Relaxed structures: NaAlH4

Films of NaAlH4 with (101) faces were cut to different thicknesses. Each has the bulk's composition, and bare surfaces. The in-plane lattice was held at the bulk's, and all atoms relaxed.

NaAlH4 (I41/a), relaxed in HSE06 (our DFT code):
{"group": "I4_1/a", "origin": 2, "cell": {"a": 4.977, "c": 11.052}, "sites": [["Al", "4b", 0, 0.25, 0.625], ["H", "16f", 0.1413, 0.4853, 0.7059], ["Na", "4a", 0, 0.25, 0.125]]}

NaAlH4 (I41/a), relaxed in r2SCAN+D3(BJ)-ATM (our DFT code):
{"group": "I4_1/a", "origin": 2, "cell": {"a": 4.917, "c": 10.912}, "sites": [["Al", "4b", 0, 0.25, 0.625], ["H", "16f", 0.1427, 0.4877, 0.7063], ["Na", "4a", 0, 0.25, 0.125]]}

The (101) surface of NaAlH4 (I41/a), 4.5 Å film, relaxed in HSE06 (our DFT code):
12
Lattice="4.9778 0 0 -2.4889 6.0579 0 0 0 16.3653" pbc="T T F"
H 3.161 2.531 6.051
H -0.145 6.02 6.179
Al 2.39 1.404 6.924
Na -0.145 3.95 6.922
H 0.837 1.871 7.198
H 1.93 4.393 7.962
H 3.048 1.25 8.404
H -0.837 3.771 9.167
Na 0.145 1.693 9.443
Al 2.587 4.238 9.441
H 2.634 5.681 10.187
H 1.817 3.112 10.314

The (101) surface of NaAlH4 (I41/a), 4.5 Å film, relaxed in PBEsol (VASP):
12
Lattice="4.928 0 0 -2.464 5.9277 0 0 0 16.3653" pbc="T T F"
H 3.042 2.586 5.971
H -0.062 5.904 6.188
Al 2.334 1.447 6.896
Na -0.2 3.874 6.925
H 0.732 1.792 7.141
H 1.943 4.13 7.966
H 2.985 1.391 8.4
H -0.732 3.729 9.224
Na 0.2 1.647 9.44
Al 2.594 4.074 9.47
H 2.526 5.545 10.178
H 1.886 2.935 10.394

The (101) surface of NaAlH4 (I41/a), 4.5 Å film, relaxed in r2SCAN (our DFT code):
12
Lattice="4.9559 0 0 -2.478 6.0532 0 0 0 16.3653" pbc="T T F"
H 3.138 2.513 6.077
H -0.159 6.001 6.183
Al 2.373 1.379 6.944
Na -0.132 3.93 6.915
H 0.827 1.856 7.227
H 1.922 4.424 7.948
H 3.034 1.215 8.417
H -0.827 3.782 9.139
Al 2.582 4.26 9.422
Na 0.132 1.708 9.451
H -2.319 5.69 10.182
H 1.817 3.126 10.288

The (101) surface of NaAlH4 (I41/a), 4.5 Å film, relaxed in r2SCAN+D3(BJ)-ATM (our DFT code):
12
Lattice="4.9149 0 0 -2.4575 5.987 0 0 0 16.3653" pbc="T T F"
H 3.094 2.517 6.067
H -0.148 5.935 6.157
Al 2.345 1.371 6.929
Na -0.135 3.893 6.917
H 0.794 1.824 7.215
H 1.912 4.372 7.963
H 3.002 1.205 8.403
H -0.794 3.752 9.15
Na 0.135 1.684 9.448
Al 2.57 4.206 9.437
H -2.309 5.629 10.208
H 1.821 3.059 10.298

The (101) surface of NaAlH4 (I41/a), 9.0 Å film, relaxed in HSE06 (our DFT code):
24
Lattice="4.9778 0 0 -2.4889 6.0579 0 0 0 20.8523" pbc="T T F"
H 3.53 1.925 6.378
H -0.564 5.878 6.738
Na -0.027 3.719 6.789
H 1.902 4.919 7.231
Al 2.537 1.16 7.419
H 1.273 2.153 7.762
H -1.328 3.531 8.578
Al 2.48 4.66 8.72
H 3.261 0.821 8.847
H -1.793 5.931 9.462
H 1.26 4.137 9.669
Na 0.017 2.078 9.876
Na -0.017 5.656 10.976
H -1.26 3.596 11.184
H 1.793 1.803 11.39
H 4.205 0.855 12.005
Al 2.498 3.074 12.133
H 1.328 4.202 12.274
H -1.273 5.581 13.091
Al -0.048 0.515 13.434
H 3.076 2.814 13.621
H 0.564 1.855 14.114
Na 0.027 4.015 14.064
H 1.448 5.809 14.475

The (101) surface of NaAlH4 (I41/a), 9.0 Å film, relaxed in PBEsol (VASP):
24
Lattice="4.928 0 0 -2.464 5.9277 0 0 0 20.8523" pbc="T T F"
H 3.505 1.772 6.406
Na -0.039 3.562 6.786
H -0.663 5.671 6.856
H 1.821 4.829 7.234
Al 2.509 1.067 7.505
H 1.279 2.122 7.848
H -1.341 3.375 8.555
Al 2.443 4.549 8.718
H 3.261 0.726 8.929
H -1.735 5.818 9.445
H 1.242 4.031 9.716
Na 0.019 2.039 9.895
Na -0.019 5.529 10.957
H -1.242 3.537 11.136
H 1.735 1.749 11.407
H 4.131 0.914 11.923
Al 2.485 3.019 12.134
H 1.341 4.192 12.297
H -1.279 5.445 13.005
Al -0.045 0.572 13.347
H 3.107 2.738 13.618
H 0.663 1.897 13.996
Na 0.039 4.006 14.066
H 1.423 5.795 14.446

The (101) surface of NaAlH4 (I41/a), 9.0 Å film, relaxed in r2SCAN (our DFT code):
24
Lattice="4.9559 0 0 -2.478 6.0532 0 0 0 20.8523" pbc="T T F"
H 3.5 1.918 6.392
Na -0.029 3.706 6.795
H -0.569 5.862 6.76
H 1.895 4.904 7.238
Al 2.513 1.152 7.435
H 1.246 2.135 7.778
H -1.315 3.531 8.589
Al 2.47 4.655 8.727
H 3.24 0.822 8.862
H -1.791 5.924 9.474
H 1.246 4.13 9.665
Na 0.012 2.078 9.882
Na -0.012 5.65 10.97
H -1.246 3.598 11.188
H 1.791 1.803 11.378
H 4.194 0.852 11.991
Al 2.485 3.073 12.125
H 1.315 4.197 12.263
H -1.246 5.592 13.075
Al -0.035 0.523 13.417
H 3.061 2.823 13.614
H 0.569 1.865 14.092
Na 0.029 4.022 14.057
H 1.456 5.81 14.46

The (101) surface of NaAlH4 (I41/a), 9.0 Å film, relaxed in r2SCAN+D3(BJ)-ATM (our DFT code):
24
Lattice="4.9149 0 0 -2.4575 5.987 0 0 0 20.8523" pbc="T T F"
H 3.476 1.89 6.402
Na -0.028 3.656 6.8
H -0.584 5.789 6.779
H 1.873 4.86 7.25
Al 2.495 1.133 7.455
H 1.236 2.12 7.804
H -1.3 3.482 8.594
Al 2.449 4.607 8.736
H 3.224 0.8 8.876
H -1.765 5.87 9.483
H 1.232 4.084 9.678
Na 0.013 2.058 9.887
Na -0.013 5.585 10.965
H -1.232 3.559 11.174
H 1.765 1.773 11.369
H 4.148 0.856 11.976
Al 2.465 3.036 12.116
H 1.3 4.161 12.259
H -1.236 5.523 13.048
Al -0.038 0.523 13.397
H 3.042 2.783 13.603
H 0.584 1.854 14.074
Na 0.028 3.987 14.052
H 1.439 5.753 14.451

The (101) surface of NaAlH4 (I41/a), 13.5 Å film, relaxed in HSE06 (our DFT code):
36
Lattice="4.9778 0 0 -2.4889 6.0579 0 0 0 25.3393" pbc="T T F"
H 3.521 1.921 6.35
H -0.574 5.876 6.711
Na -0.031 3.715 6.753
H 1.885 4.907 7.225
Al 2.531 1.156 7.394
H 1.269 2.153 7.737
H -1.324 3.528 8.546
Al 2.488 4.658 8.706
H 3.259 0.82 8.82
H -1.775 5.939 9.417
H 1.283 4.141 9.682
Na 0.017 2.094 9.831
Na -0.003 5.661 10.955
H -1.309 3.671 11.116
H 1.798 1.847 11.398
H 4.279 0.963 11.79
Al 2.494 3.143 12.111
H 1.318 4.242 12.377
H -1.318 5.582 12.962
Al -0.005 0.624 13.228
H 3.188 2.804 13.55
H 0.691 1.92 13.941
H 3.798 0.096 14.223
Na 0.003 4.163 14.385
Na 2.472 1.673 15.508
H -1.283 5.683 15.657
H 1.775 3.886 15.922
H -0.77 2.947 16.519
Al 2.49 5.167 16.633
H 3.813 0.239 16.794
H 1.22 1.614 17.602
Al -0.042 2.611 17.946
H -1.885 4.918 18.115
Na 2.52 0.051 18.586
H 0.574 3.948 18.629
H 3.945 1.846 18.989

The (101) surface of NaAlH4 (I41/a), 13.5 Å film, relaxed in PBEsol (VASP):
36
Lattice="4.928 0 0 -2.464 5.9277 0 0 0 25.3393" pbc="T T F"
H 3.496 1.785 6.39
Na -0.044 3.573 6.766
H -0.67 5.683 6.835
H 1.808 4.835 7.238
Al 2.503 1.077 7.491
H 1.274 2.134 7.832
H -1.341 3.386 8.537
Al 2.448 4.562 8.717
H 3.259 0.737 8.914
H -1.72 5.836 9.423
H 1.259 4.045 9.736
Na 0.021 2.059 9.865
Na -0.004 5.542 10.966
H -1.294 3.598 11.077
H 1.74 1.778 11.422
H 4.199 0.96 11.789
Al 2.473 3.081 12.115
H 1.302 4.203 12.398
H -1.302 5.41 12.941
Al -0.009 0.605 13.224
H 3.193 2.726 13.551
H 0.724 1.907 13.918
H 3.758 0.087 14.262
Na 0.004 4.072 14.373
Na 2.443 1.626 15.474
H -1.259 5.568 15.603
H 1.72 3.777 15.916
H -0.795 2.949 16.426
Al 2.48 5.052 16.622
H 3.805 0.3 16.803
H 1.19 1.552 17.508
Al -0.039 2.609 17.848
H -1.808 4.778 18.101
H 0.67 3.93 18.504
Na 2.508 0.113 18.574
H 3.896 1.901 18.949

The (101) surface of NaAlH4 (I41/a), 13.5 Å film, relaxed in r2SCAN (our DFT code):
36
Lattice="4.9559 0 0 -2.478 6.0532 0 0 0 25.3393" pbc="T T F"
H 3.489 1.906 6.373
H -0.58 5.852 6.743
Na -0.034 3.693 6.767
H 1.878 4.885 7.24
Al 2.505 1.139 7.419
H 1.24 2.127 7.761
H -1.311 3.524 8.565
Al 2.478 4.648 8.722
H 3.236 0.816 8.844
H -1.774 5.928 9.438
H 1.27 4.13 9.688
Na 0.013 2.091 9.845
Na 0 5.655 10.96
H -1.293 3.668 11.129
H 1.796 1.846 11.394
H 4.266 0.955 11.786
Al 2.482 3.14 12.113
H 1.303 4.232 12.374
H -1.303 5.585 12.965
Al -0.004 0.624 13.227
H 3.168 2.809 13.553
H 0.682 1.918 13.945
H 3.771 0.096 14.21
Na 0 4.162 14.38
Na 2.465 1.673 15.494
H -1.27 5.687 15.651
H 1.774 3.889 15.901
H -0.758 2.948 16.496
Al 2.477 5.169 16.617
H 3.789 0.24 16.774
H 1.238 1.637 17.578
Al -0.027 2.625 17.92
H -1.878 4.932 18.099
Na 2.512 0.07 18.572
H 0.58 3.965 18.597
H 3.944 1.858 18.966

The (101) surface of NaAlH4 (I41/a), 13.5 Å film, relaxed in r2SCAN+D3(BJ)-ATM (our DFT code):
36
Lattice="4.9149 0 0 -2.4575 5.987 0 0 0 25.3393" pbc="T T F"
H 3.467 1.881 6.389
Na -0.033 3.65 6.78
H -0.596 5.784 6.771
H 1.855 4.85 7.259
Al 2.488 1.127 7.448
H 1.233 2.121 7.795
H -1.296 3.481 8.576
Al 2.458 4.609 8.738
H 3.224 0.8 8.867
H -1.745 5.881 9.455
H 1.257 4.091 9.711
Na 0.017 2.078 9.862
Na 0.002 5.598 10.97
H -1.273 3.631 11.126
H 1.773 1.819 11.398
H 4.221 0.948 11.788
Al 2.465 3.109 12.114
H 1.288 4.2 12.378
H -1.288 5.509 12.961
Al -0.007 0.614 13.226
H 3.151 2.775 13.551
H 0.684 1.904 13.942
H 3.731 0.091 14.213
Na -0.002 4.111 14.37
Na 2.441 1.645 15.478
H -1.257 5.618 15.628
H 1.745 3.828 15.884
H -0.766 2.922 16.472
Al 2.457 5.101 16.601
H 3.754 0.242 16.763
H 1.224 1.601 17.544
Al -0.031 2.596 17.891
H -1.855 4.86 18.08
Na 2.49 0.073 18.56
H 0.596 3.925 18.568
H 3.905 1.841 18.951
